Relaxed structures: B3N2P

One point defect at a time was put into B3N2P: P-on-B antisite (next to 3 N and 1 P); N vacancy (site 3 of 3); N-on-P antisite. The perfect cell has 24 atoms. Its lattice was held, and the atoms relaxed.

B3N2P (C222), relaxed in r2SCAN+D4:
{"group": "C222", "cell": {"a": 3.955, "b": 11.81, "c": 3.953}, "sites": [["B", "4k", 0.25, 0.25, 0.193], ["B", "8l", 0.2248, 0.4249, 0.7613], ["N", "2a", 0, 0, 0], ["N", "2c", 0, 0.5, 0.5], ["N", "4g", 0, 0.3416, 0], ["P", "4h", 0, 0.1659, 0.5]]}

A neutral P-on-B antisite (next to 3 N and 1 P) in B3N2P (C222), 24-atom cell, relaxed in r2SCAN:
24
Lattice="3.9638 0 3.9618 -3.9638 0 3.9618 1.9819 -5.9191 0" pbc="T T T"
P 1.876 -4.065 1.812
P 0.042 -1.929 1.945
B -0.773 -5.052 3.027
B 2.95 -5.003 2.975
B -1.074 -0.899 2.993
B 0.996 -2.991 3.135
P 2.934 -0.57 3.35
N 0.086 -4.009 3.941
N 3.761 -3.958 3.932
N -3.419 -0.105 3.913
N -1.878 -1.973 3.955
N -0.039 0 3.952
N 1.877 -1.926 4.051
B -0.961 -3.03 4.713
B 4.522 -5.079 4.783
B 2.903 -2.928 4.773
B 0.93 -4.985 4.878
B -2.696 -0.941 4.883
B 0.986 -0.899 4.95
N 0.02 -5.846 5.917
N 1.922 -0.01 5.913
P 1.98 -3.968 6.019
P -0.067 -1.982 6.008
B 0.957 -2.965 7.191

A neutral P-on-B antisite (next to 3 N and 1 P) in B3N2P (C222), 24-atom cell, relaxed in PBEsol:
24
Lattice="3.947 0 3.9518 -3.947 0 3.9518 1.9735 -5.8973 0" pbc="T T T"
P 1.868 -4.048 1.804
P 0.039 -1.923 1.936
B -0.759 -5.026 3.021
B 2.943 -4.993 2.968
B -1.078 -0.891 2.984
B 0.997 -2.975 3.136
P 2.921 -0.568 3.343
N 0.091 -3.995 3.928
N 3.742 -3.946 3.919
N -1.867 -1.965 3.943
N -3.399 -0.095 3.913
N -0.038 -0.002 3.941
N 1.854 -1.924 4.042
B -0.95 -3.025 4.687
B 2.883 -2.914 4.749
B 4.502 -5.058 4.77
B 0.926 -4.972 4.862
B -2.673 -0.938 4.876
B 0.977 -0.891 4.932
N 0.017 -5.822 5.895
N 1.914 -0.013 5.898
P 1.97 -3.95 6.01
P -0.069 -1.982 5.996
B 0.951 -2.954 7.194

A neutral P-on-B antisite (next to 3 N and 1 P) in B3N2P (C222), 24-atom cell, relaxed in r2SCAN+D4:
24
Lattice="3.9545 0 3.9532 -3.9545 0 3.9532 1.9773 -5.9049 0" pbc="T T T"
P 1.872 -4.056 1.807
P 0.042 -1.925 1.941
B -0.77 -5.038 3.021
B 2.943 -4.992 2.969
B -1.071 -0.896 2.986
B 0.995 -2.984 3.128
P 2.925 -0.569 3.343
N 0.087 -3.999 3.932
N 3.751 -3.948 3.922
N -1.872 -1.968 3.946
N -3.412 -0.104 3.906
N -0.038 0 3.944
N 1.872 -1.919 4.042
B -0.957 -3.023 4.703
B 4.512 -5.066 4.771
B 2.896 -2.92 4.762
B 0.929 -4.973 4.867
B -2.689 -0.94 4.873
B 0.982 -0.896 4.938
N 0.019 -5.832 5.905
N 1.918 -0.011 5.9
P 1.976 -3.958 6.007
P -0.068 -1.977 5.996
B 0.954 -2.958 7.175

A neutral N vacancy (site 3 of 3) in B3N2P (C222), 24-atom cell, relaxed in r2SCAN:
23
Lattice="3.9638 0 3.9618 -3.9638 0 3.9618 1.9819 -5.9191 0" pbc="T T T"
B 0.942 -5.019 1.021
P 2.174 -4.077 2.034
P 0.118 -1.919 1.962
N -1.982 0 1.981
B -0.925 -5.017 2.987
B -1.057 -0.902 2.987
B 3.315 -5.191 3.17
B 1.091 -2.972 3.174
B 2.631 -0.728 3.17
N 0.001 -3.987 3.865
N -1.983 -1.932 3.865
N -1.93 -5.901 3.967
N -0.052 -0.018 3.967
N 4.007 -4.021 4.074
N 1.938 -1.898 4.074
B 0.931 -4.98 4.649
B -2.913 -0.939 4.649
B -0.991 -2.96 4.699
B 2.973 -2.96 4.808
B 1.04 -0.9 4.983
P 1.864 -4 5.924
P -0.193 -1.842 5.996
B 0.891 -2.947 7.136

A neutral N vacancy (site 3 of 3) in B3N2P (C222), 24-atom cell, relaxed in PBEsol:
23
Lattice="3.947 0 3.9518 -3.947 0 3.9518 1.9735 -5.8973 0" pbc="T T T"
B 0.938 -5.006 1.012
P 2.168 -4.06 2.031
P 0.131 -1.912 1.952
N -1.973 0 1.977
B -0.924 -4.998 2.977
B -1.049 -0.899 2.977
B 3.293 -5.177 3.17
B 1.087 -2.965 3.179
B 2.628 -0.72 3.17
N -0.007 -3.974 3.851
N -1.966 -1.923 3.851
N -1.934 -5.876 3.954
N -0.039 -0.021 3.954
N 3.988 -4.007 4.066
N 1.933 -1.89 4.066
B 0.895 -4.99 4.646
B -2.868 -0.908 4.646
B -0.987 -2.949 4.672
B 2.96 -2.949 4.785
B 1.035 -0.892 4.964
P 1.842 -3.986 5.904
P -0.195 -1.837 5.983
B 0.886 -2.932 7.13

A neutral N vacancy (site 3 of 3) in B3N2P (C222), 24-atom cell, relaxed in r2SCAN+D4:
23
Lattice="3.9545 0 3.9532 -3.9545 0 3.9532 1.9773 -5.9049 0" pbc="T T T"
B 0.941 -5.007 1.018
P 2.169 -4.068 2.03
P 0.12 -1.914 1.957
N -1.977 0 1.977
B -0.924 -5.004 2.98
B -1.053 -0.901 2.98
B 3.306 -5.179 3.162
B 1.088 -2.966 3.167
B 2.626 -0.726 3.162
N 0 -3.978 3.856
N -1.977 -1.927 3.856
N -1.927 -5.886 3.958
N -0.05 -0.019 3.958
N 3.998 -4.012 4.065
N 1.934 -1.893 4.065
B 0.922 -4.975 4.642
B -2.899 -0.93 4.642
B -0.989 -2.952 4.689
B 2.966 -2.952 4.797
B 1.036 -0.897 4.971
P 1.857 -3.991 5.91
P -0.192 -1.837 5.983
B 0.89 -2.939 7.12

A neutral N-on-P antisite in B3N2P (C222), 24-atom cell, relaxed in r2SCAN:
24
Lattice="3.9638 0 3.9618 -3.9638 0 3.9618 1.9819 -5.9191 0" pbc="T T T"
N 1.989 -5.872 0.041
B 1.015 -4.954 1.043
B 1.069 -0.878 0.967
N 0.056 -5.909 1.994
N 3.911 -5.866 1.974
N 1.985 -4.012 1.985
P 0.002 -1.996 1.975
B 2.962 -4.935 2.919
B -0.878 -5.027 3.024
B 1.072 -3.098 3.031
B 2.854 -0.849 3.016
B -1.055 -0.92 3.059
N 1.979 -5.892 3.925
N 1.99 -1.916 3.891
N 0.006 -4.068 3.961
N 3.959 -3.987 3.955
N -1.993 -1.925 4.035
B 2.964 -2.949 4.705
B 1.089 -0.896 4.84
B 0.876 -5.017 4.904
B -1.077 -3.071 4.895
P 1.983 -3.952 5.94
P -0.005 -1.941 5.949
B 0.994 -2.937 7.17

A neutral N-on-P antisite in B3N2P (C222), 24-atom cell, relaxed in PBEsol:
24
Lattice="3.947 0 3.9518 -3.947 0 3.9518 1.9735 -5.8973 0" pbc="T T T"
N 1.98 -5.851 0.038
B 1.006 -4.933 1.039
B 1.067 -0.87 0.962
N 0.054 -5.89 1.987
N 3.895 -5.843 1.97
N 1.976 -3.997 1.98
P 0 -1.991 1.971
B 2.951 -4.916 2.913
B -0.874 -5.014 3.017
B 1.071 -3.089 3.03
B 2.841 -0.838 3.009
B -1.057 -0.917 3.057
N 1.97 -5.869 3.918
N 3.943 -3.977 3.947
N 1.98 -1.909 3.876
N 0.005 -4.052 3.951
N -1.982 -1.917 4.029
B 2.949 -2.936 4.679
B 1.09 -0.889 4.825
B 0.873 -5.004 4.89
B -1.072 -3.067 4.876
P 1.974 -3.931 5.925
P -0.003 -1.936 5.934
B 0.991 -2.924 7.165

A neutral N-on-P antisite in B3N2P (C222), 24-atom cell, relaxed in r2SCAN+D4:
24
Lattice="3.9545 0 3.9532 -3.9545 0 3.9532 1.9773 -5.9049 0" pbc="T T T"
N 1.984 -5.858 0.04
B 1.011 -4.941 1.04
B 1.067 -0.875 0.964
N 0.055 -5.896 1.989
N 3.902 -5.852 1.97
N 1.98 -4.003 1.981
P 0.002 -1.991 1.971
B 2.955 -4.923 2.913
B -0.876 -5.016 3.017
B 1.07 -3.09 3.025
B 2.847 -0.846 3.009
B -1.053 -0.918 3.053
N 1.975 -5.877 3.917
N 3.95 -3.979 3.947
N 1.984 -1.911 3.882
N 0.006 -4.058 3.953
N -1.987 -1.92 4.027
B 2.956 -2.942 4.694
B 1.087 -0.893 4.829
B 0.874 -5.006 4.894
B -1.073 -3.065 4.884
P 1.978 -3.942 5.928
P -0.004 -1.936 5.936
B 0.993 -2.93 7.155
